Relaxed structures: WTaS4

One point defect at a time was put into WTaS4: S-on-W antisite; Ta vacancy. The perfect cell has 48 atoms. Its lattice was held, and the atoms relaxed.

A neutral S-on-W antisite in WTaS4 (P-3m1), 48-atom cell, relaxed in PBE+D3(BJ):
{"group": "P3m1", "cell": {"a": 6.456, "c": 24.098}, "sites": [["S", "1a", 0, 0, 0.1542], ["S", "1a", 0, 0, 0.3084], ["S", "1a", 0, 0, 0.4401], ["S", "1a", 0, 0, 0.811], ["S", "1a", 0, 0, 0.9395], ["S", "1c", "2/3", "1/3", 0.0577], ["S", "1c", "2/3", "1/3", 0.1831], ["S", "1c", "2/3", "1/3", 0.5589], ["S", "1c", "2/3", "1/3", 0.691], ["S", "3d", 0.001, 0.5005, 0.9396], ["S", "3d", 0.1661, 0.3323, 0.0593], ["S", "3d", 0.1667, 0.3333, 0.5589], ["S", "3d", 0.1667, 0.3333, 0.691], ["S", "3d", 0.1757, 0.3513, 0.1901], ["S", "3d", 0.5, 0, 0.4405], ["S", "3d", 0.5002, 0.0004, 0.8112], ["S", "3d", 0.5003, 0.0007, 0.3084], ["Ta", "1a", 0, 0, 0.6249], ["Ta", "1c", "2/3", "1/3", 0.3747], ["Ta", "3d", 0.0001, 0.5, 0.6248], ["Ta", "3d", 0.1672, 0.3344, 0.3745], ["W", "1c", "2/3", "1/3", 0.8756], ["W", "3d", 0.0074, 0.5037, 0.1199], ["W", "3d", 0.1666, 0.3332, 0.8754]]}

A neutral Ta vacancy in WTaS4 (P-3m1), 48-atom cell, relaxed in PBE+D3(BJ):
{"group": "P3m1", "cell": {"a": 6.456, "c": 24.098}, "sites": [["S", "1b", "1/3", "2/3", 0.0602], ["S", "1b", "1/3", "2/3", 0.1886], ["S", "1b", "1/3", "2/3", 0.5596], ["S", "1b", "1/3", "2/3", 0.6915], ["S", "1c", "2/3", "1/3", 0.3105], ["S", "1c", "2/3", "1/3", 0.4388], ["S", "1c", "2/3", "1/3", 0.8112], ["S", "1c", "2/3", "1/3", 0.9396], ["S", "3d", 0.164, 0.3281, 0.3086], ["S", "3d", 0.164, 0.3281, 0.4408], ["S", "3d", 0.1667, 0.3333, 0.8112], ["S", "3d", 0.1667, 0.3334, 0.9396], ["S", "3d", 0.333, 0.1665, 0.0601], ["S", "3d", 0.3332, 0.1666, 0.6917], ["S", "3d", 0.3337, 0.1669, 0.5596], ["S", "3d", 0.334, 0.167, 0.1885], ["Ta", "1c", "2/3", "1/3", 0.6257], ["Ta", "3d", 0.1665, 0.3329, 0.6254], ["Ta", "3d", 0.321, 0.1605, 0.3747], ["W", "1b", "1/3", "2/3", 0.8754], ["W", "1c", "2/3", "1/3", 0.1241], ["W", "3d", 0.1666, 0.3333, 0.1243], ["W", "3d", 0.3333, 0.1667, 0.8754]]}
